Relaxed structures: Ru3Ag

In Ru3Ag, every Ru atom was replaced by Al, Mo or Ir. Each began in the structure of Ru3Ag, and the atoms and the lattice relaxed within its symmetry.

Ru3Ag (P4/mmm), relaxed in LDA (ABINIT):
{"group": "P4/mmm", "cell": {"a": 2.671, "c": 7.788}, "sites": [["Ag", "1a", 0, 0, 0], ["Ru", "1b", 0, 0, 0.5], ["Ru", "2h", 0.5, 0.5, 0.2677]]}

Ru3Ag (P4/mmm), relaxed in PBE (CP2K):
{"group": "P4/mmm", "cell": {"a": 2.724, "c": 8.006}, "sites": [["Ag", "1a", 0, 0, 0], ["Ru", "1b", 0, 0, 0.5], ["Ru", "2h", 0.5, 0.5, 0.271]]}

Al3Ag (P4/mmm), relaxed in PBEsol (VASP):
{"group": "P4/mmm", "cell": {"a": 2.857, "c": 7.963}, "sites": [["Ag", "1a", 0, 0, 0], ["Al", "1b", 0, 0, 0.5], ["Al", "2h", 0.5, 0.5, 0.2442]]}

Al3Ag (P4/mmm), relaxed in LDA (ABINIT):
{"group": "P4/mmm", "cell": {"a": 2.832, "c": 7.869}, "sites": [["Ag", "1a", 0, 0, 0], ["Al", "1b", 0, 0, 0.5], ["Al", "2h", 0.5, 0.5, 0.2436]]}

Mo3Ag (P4/mmm), unstable to distortion according to a learned potential, relaxed in PBEsol (VASP):
{"group": "P4/mmm", "cell": {"a": 2.628, "c": 9.084}, "sites": [["Ag", "1a", 0, 0, 0], ["Mo", "1b", 0, 0, 0.5], ["Mo", "2h", 0.5, 0.5, 0.2506]]}

Mo3Ag (P4/mmm), unstable to distortion according to a learned potential, relaxed in LDA (ABINIT):
{"group": "P4/mmm", "cell": {"a": 2.613, "c": 9.005}, "sites": [["Ag", "1a", 0, 0, 0], ["Mo", "1b", 0, 0, 0.5], ["Mo", "2h", 0.5, 0.5, 0.2501]]}

Mo3Ag (P4/mmm), unstable to distortion according to a learned potential, relaxed in PBE (CP2K):
{"group": "P4/mmm", "cell": {"a": 2.656, "c": 9.245}, "sites": [["Ag", "1a", 0, 0, 0], ["Mo", "1b", 0, 0, 0.5], ["Mo", "2h", 0.5, 0.5, 0.253]]}

Ir3Ag (P4/mmm), relaxed in PBEsol (VASP):
{"group": "P4/mmm", "cell": {"a": 2.726, "c": 7.902}, "sites": [["Ag", "1a", 0, 0, 0], ["Ir", "1b", 0, 0, 0.5], ["Ir", "2h", 0.5, 0.5, 0.2666]]}

Ir3Ag (P4/mmm), relaxed in LDA (ABINIT):
{"group": "P4/mmm", "cell": {"a": 2.708, "c": 7.833}, "sites": [["Ag", "1a", 0, 0, 0], ["Ir", "1b", 0, 0, 0.5], ["Ir", "2h", 0.5, 0.5, 0.2661]]}

Ir3Ag (P4/mmm), relaxed in PBE (CP2K):
{"group": "P4/mmm", "cell": {"a": 2.751, "c": 8.051}, "sites": [["Ag", "1a", 0, 0, 0], ["Ir", "1b", 0, 0, 0.5], ["Ir", "2h", 0.5, 0.5, 0.2697]]}

Al3Ag (P4/mmm), held on the lattice of Ru3Ag, relaxed in PBEsol (VASP):
{"group": "P4/mmm", "cell": {"a": 2.687, "c": 7.849}, "sites": [["Ag", "1a", 0, 0, 0], ["Al", "1b", 0, 0, 0.5], ["Al", "2h", 0.5, 0.5, 0.2484]]}

Al3Ag (P4/mmm), held on the lattice of Ru3Ag, relaxed in LDA (ABINIT):
{"group": "P4/mmm", "cell": {"a": 2.671, "c": 7.788}, "sites": [["Ag", "1a", 0, 0, 0], ["Al", "1b", 0, 0, 0.5], ["Al", "2h", 0.5, 0.5, 0.2486]]}

Al3Ag (P4/mmm), held on the lattice of Ru3Ag, relaxed in PBE (CP2K):
{"group": "P4/mmm", "cell": {"a": 2.724, "c": 8.007}, "sites": [["Ag", "1a", 0, 0, 0], ["Al", "1b", 0, 0, 0.5], ["Al", "2h", 0.5, 0.5, 0.2522]]}
